Sn3Ge4S3Te4 (Cm)

The starting structure is that of GeTe (R3m), with 3/7 of the Te replaced by S and 3/7 of the Ge replaced by Sn in one ordered arrangement.

r2SCAN: meta-GGA DFT (our DFT code), gave the structure
PBEsol: plane-wave DFT (our DFT code), relaxed for itself
PET-OMAD-S: machine-learned potential, relaxed for itself

Computing times, on virtual CPUs of a shared AMD EPYC server
Method | k-points | One run
r2SCAN (our DFT code) | 7×7×1 | 2.5 min on 1 CPU
r2SCAN (VASP) | 7×7×1 | not given
PBEsol (our DFT code) | 7×7×1 | 80 s on 1 CPU
r2SCAN+rVV10 (our DFT code) | 7×7×1 | 66 s on 1 CPU
HSE06 (our DFT code) | 3×3×1 | 2 min on 1 CPU
PET-OMAD-S | n/a | under 1 s on 1 CPU
One run is the wall time to compute the 14-atom cell from scratch, at fixed geometry with those k-points, plus any analysis of its bands, orbitals and charges, which differs between methods. Semilocal runs correct the energies, forces and stresses of HSE06 (our DFT code) for a coarse k-mesh, and a single run's time leaves them out.

The formation energy's elemental references include the S8 molecule.

Property | r2SCAN | PBEsol | PET-OMAD-S
Formation energy (eV/atom) | −0.170 | −0.229 | −0.225
Bulk modulus (GPa) | n/a | n/a | 38

The polar vibrations of monochalcogenides of Ge, Sn or Pb are sensitive to the pseudopotential, the basis and, with a narrow gap or none, the k-mesh. Under one functional, two programs can differ on them by tens of cm⁻¹, and even on whether the cell is stable, so a difference between methods needn't come from the functional. At 0 K, PBEsol finds almost no stiffness against one strain.

The crystal is monoclinic (Cm). Its primitive cell in extended XYZ format, in Å:
14
Lattice="-3.9425 -2.0746 0.016 -3.9425 2.0746 0.016 3.8482 0 -23.4775" pbc="T T T"
S -3.859 0 -18.5
S -1.591 0 -11.82
S 0.697 0 -5.17
Ge 0.893 0 -19.801
Ge -1.963 0 -16.994
Ge -2.436 0 -6.44
Ge -5.296 0 -3.633
Sn 3.827 0 -23.459
Sn -4.571 0 -13.306
Sn 0.487 0 -10.113
Te -1.242 0 -21.59
Te 1.066 0 -15.335
Te -4.56 0 -8.234
Te -2.273 0 -1.979